YHfC2 (R-3m)

YHfC2 was modelled from ScNbC2 (R-3m; itself made from TiC by substitution) by replacing Sc by Y, then replacing Nb by Hf.

We optimised the atoms and lattice with plane-wave PBEsol in our DFT code, keeping the symmetry. For comparison we relaxed it with r2SCAN+SOC (our DFT code), the machine-learned potential PET-MAD-S 1.6 and LDA (GPAW).

Computing times, on virtual CPUs of a shared Intel Xeon (Granite Rapids) server
Method | k-points | One run
PBEsol (our DFT code) | 12×12×12 | 38 s on 1 CPU
LDA (GPAW) | 12×12×12 | not given
r2SCAN+SOC (our DFT code) | 12×12×12 | 95 s on 4 CPUs
PET-MAD-S 1.6 | n/a | under 1 s on 1 CPU
One run is the wall time to compute the 4-atom cell from scratch, at fixed geometry with those k-points, plus any analysis of its bands, orbitals and charges, which differs between methods.

The density of states is a broadened average over interpolated bands, and can be 20% or more from the value at the Fermi level itself. The formation energy's elemental references include diamond-cubic C.

The crystal is trigonal (R-3m). Its primitive cell in POSCAR format:
YHfC2
1.0
1.6865 0.9737 5.6201
-1.6865 0.9737 5.6201
0 -1.9474 5.6201
C Y Hf
2 1 1
Direct
0.7585 0.7585 0.7585
0.2415 0.2415 0.2415
0 0 0
0.5 0.5 0.5

At 0 K, PBEsol finds no imaginary vibration at the zone centre.

Property | Method and value
Formation energy (eV/atom) | PBEsol gives −0.511, r2SCAN+SOC gives −0.646, PET-MAD-S 1.6 gives −0.614, LDA gives −0.521
Volume per atom (Å³) | PBEsol gives 13.84, r2SCAN+SOC gives 14.22, PET-MAD-S 1.6 gives 14.28, LDA gives 13.52
Bulk modulus (GPa) | PBEsol gives 183, PET-MAD-S 1.6 gives 145
Density of states at E_F (states/eV per atom) | PBEsol gives 0.48, r2SCAN+SOC gives 0.50, LDA gives 0.47
Shear modulus (GPa) | PBEsol gives 116, PET-MAD-S 1.6 gives 106
Debye temperature from elasticity (K) | PBEsol gives 501, PET-MAD-S 1.6 gives 479
Highest phonon at Γ (cm⁻¹) | PBEsol gives 596, PET-MAD-S 1.6 gives 585

It has no band gap in PBEsol, and the states at the Fermi level are mainly C p and Y d.